Relaxed structures: BaSi2

Films of BaSi2 with (001) faces were cut to different thicknesses. Each has the bulk's composition, and bare surfaces. The in-plane lattice was held at the bulk's, and all atoms relaxed.

The (001) surface of BaSi2 (P4332), 5.0 Å film, relaxed in r2SCAN:
9
Lattice="6.7401 0 0 0 6.7401 0 0 0 16.9115" pbc="T T F"
Ba 4.411 0.976 6.669
Si 0.51 6.04 6.764
Si 5.576 4.518 7.316
Si 1.114 1.131 8.038
Ba 2.432 4.117 8.456
Si 6.186 2.799 8.874
Si 2.833 0.521 9.595
Si 4.355 2.195 10.147
Ba 6.031 6.096 10.242

The (001) surface of BaSi2 (P4332), 5.0 Å film, relaxed in PBEsol:
9
Lattice="6.6605 0 0 0 6.6605 0 0 0 16.9115" pbc="T T F"
Ba 4.394 0.987 6.722
Si 0.507 5.938 6.752
Si 5.473 4.447 7.331
Si 1.112 1.134 7.989
Ba 2.398 4.063 8.456
Si 6.129 2.777 8.923
Si 2.782 0.478 9.58
Si 4.273 2.172 10.159
Ba 5.982 6.059 10.189

The (001) surface of BaSi2 (P4332), 8.3 Å film, relaxed in r2SCAN:
15
Lattice="6.7401 0 0 0 6.7401 0 0 0 20.2417" pbc="T T F"
Ba 4.307 1.145 6.659
Si 0.198 6.161 6.68
Si 5.707 4.248 7.059
Si 1.16 1.062 8.121
Ba 2.438 4.201 8.294
Si 6.257 2.747 8.895
Si 2.838 0.559 9.793
Ba 5.898 5.898 10.121
Si 4.496 2.217 10.449
Si 2.308 5.539 11.347
Ba 0.854 2.617 11.947
Si 3.993 3.895 12.121
Si 0.807 6.088 13.183
Ba 3.91 0.748 13.583
Si 5.634 4.857 13.562

The (001) surface of BaSi2 (P4332), 8.3 Å film, relaxed in PBEsol:
15
Lattice="6.6605 0 0 0 6.6605 0 0 0 20.2417" pbc="T T F"
Si 0.24 6.07 6.653
Ba 4.292 1.119 6.758
Si 5.597 4.214 7.106
Si 1.134 1.054 8.11
Ba 2.404 4.147 8.295
Si 6.192 2.743 8.928
Si 2.794 0.554 9.783
Ba 5.824 5.832 10.121
Si 4.442 2.201 10.458
Si 2.252 5.464 11.314
Ba 0.848 2.591 11.947
Si 3.942 3.861 12.132
Si 0.782 6.059 13.135
Ba 3.876 0.703 13.484
Si 5.586 4.756 13.589

The (001) surface of BaSi2 (P4332), 11.7 Å film, relaxed in r2SCAN:
21
Lattice="6.7401 0 0 0 6.7401 0 0 0 23.572" pbc="T T F"
Ba 4.18 1.251 6.596
Si 0.095 6.291 6.697
Si 5.628 4.349 6.988
Si 1.113 1.168 8.148
Ba 2.342 4.323 8.296
Si 6.185 2.84 8.81
Si 2.814 0.616 9.797
Ba 5.846 5.941 10.107
Si 4.472 2.294 10.419
Si 2.273 5.625 11.446
Ba 0.869 2.554 11.786
Si 3.94 3.959 12.126
Si 0.609 6.157 13.153
Ba 4.256 0.791 13.465
Si 5.671 4.499 13.775
Si 1.155 1.13 14.762
Ba 2.638 4.027 15.276
Si 6.223 2.798 15.424
Si 2.664 0.572 16.584
Si 4.606 1.78 16.875
Ba 6.306 5.865 16.976

The (001) surface of BaSi2 (P4332), 11.7 Å film, relaxed in PBEsol:
21
Lattice="6.6605 0 0 0 6.6605 0 0 0 23.572" pbc="T T F"
Si 0.246 6.142 6.648
Ba 4.2 1.121 6.688
Si 5.505 4.332 7.058
Si 1.09 1.16 8.114
Ba 2.345 4.218 8.34
Si 6.1 2.829 8.84
Si 2.774 0.609 9.784
Ba 5.791 5.875 10.099
Si 4.426 2.249 10.462
Si 2.251 5.561 11.436
Ba 0.86 2.525 11.786
Si 3.896 3.916 12.136
Si 0.584 6.091 13.11
Ba 4.21 0.796 13.473
Si 5.604 4.439 13.788
Si 1.164 1.104 14.732
Ba 2.553 4.01 15.232
Si 6.155 2.755 15.458
Si 2.667 0.51 16.514
Si 4.477 1.911 16.924
Ba 6.117 5.865 16.884

The (001) surface of BaSi2 (P4332), 15.0 Å film, relaxed in r2SCAN:
27
Lattice="6.7401 0 0 0 6.7401 0 0 0 26.9022" pbc="T T F"
Ba 4.239 1.166 6.572
Si 0.166 6.209 6.664
Si 5.663 4.284 6.967
Si 1.154 1.102 8.115
Ba 2.389 4.257 8.284
Si 6.221 2.773 8.79
Si 2.846 0.55 9.781
Ba 5.894 5.897 10.067
Si 4.505 2.225 10.386
Si 2.306 5.562 11.449
Ba 0.891 2.497 11.766
Si 3.979 3.888 12.07
Si 0.606 6.136 13.144
Ba 4.254 0.801 13.451
Si 5.659 4.449 13.759
Si 1.167 1.076 14.832
Ba 2.559 4.164 15.136
Si 6.233 2.749 15.453
Si 2.831 0.551 16.517
Ba 5.899 5.901 16.835
Si 4.505 2.209 17.122
Si 2.282 5.574 18.112
Ba 0.798 2.666 18.618
Si 3.953 3.901 18.787
Si 0.771 6.132 19.936
Si 5.587 4.889 20.239
Ba 3.89 0.816 20.331

The (001) surface of BaSi2 (P4332), 15.0 Å film, relaxed in PBEsol:
27
Lattice="6.6605 0 0 0 6.6605 0 0 0 26.9022" pbc="T T F"
Si 0.464 6.078 6.599
Ba 4.229 0.88 6.673
Si 5.527 4.433 7.162
Si 1.115 1.127 8.097
Ba 2.42 4.138 8.366
Si 6.072 2.794 8.796
Si 2.774 0.54 9.786
Ba 5.864 5.897 10.095
Si 4.426 2.191 10.431
Si 2.242 5.52 11.464
Ba 0.852 2.489 11.778
Si 3.902 3.867 12.076
Si 0.575 6.098 13.145
Ba 4.178 0.818 13.451
Si 5.557 4.421 13.758
Si 1.128 1.093 14.826
Ba 2.507 4.143 15.124
Si 6.136 2.753 15.438
Si 2.804 0.569 16.471
Ba 5.758 5.792 16.808
Si 4.455 2.221 17.117
Si 2.201 5.584 18.106
Ba 0.857 2.575 18.536
Si 3.869 3.881 18.805
Si 0.562 6.129 19.74
Ba 4.116 0.766 20.23
Si 5.578 4.531 20.303
